Relaxed structures: Ba2YBiO6

In Ba2YBiO6, every Bi atom was replaced by Nb or Ta. Each began in the structure of Ba2YBiO6, and the atoms and the lattice relaxed within its symmetry.

Ba2YNbO6 (P4/mmm), unstable to distortion according to a learned potential, relaxed in PBEsol (Quantum ESPRESSO):
{"group": "P4/mmm", "cell": {"a": 5.949, "c": 4.226}, "sites": [["Ba", "2e", 0, 0.5, 0.5], ["Nb", "1c", 0.5, 0.5, 0], ["O", "1b", 0, 0, 0.5], ["O", "1d", 0.5, 0.5, 0.5], ["O", "4j", 0.2674, 0.2674, 0], ["Y", "1a", 0, 0, 0]]}

Ba2YTaO6 (P4/mmm), held on the lattice of Ba2YBiO6, relaxed in PBEsol (Quantum ESPRESSO):
{"group": "P4/mmm", "cell": {"a": 6.045, "c": 4.34}, "sites": [["Ba", "2e", 0, 0.5, 0.5], ["O", "1b", 0, 0, 0.5], ["O", "1d", 0.5, 0.5, 0.5], ["O", "4j", 0.2692, 0.2692, 0], ["Ta", "1c", 0.5, 0.5, 0], ["Y", "1a", 0, 0, 0]]}
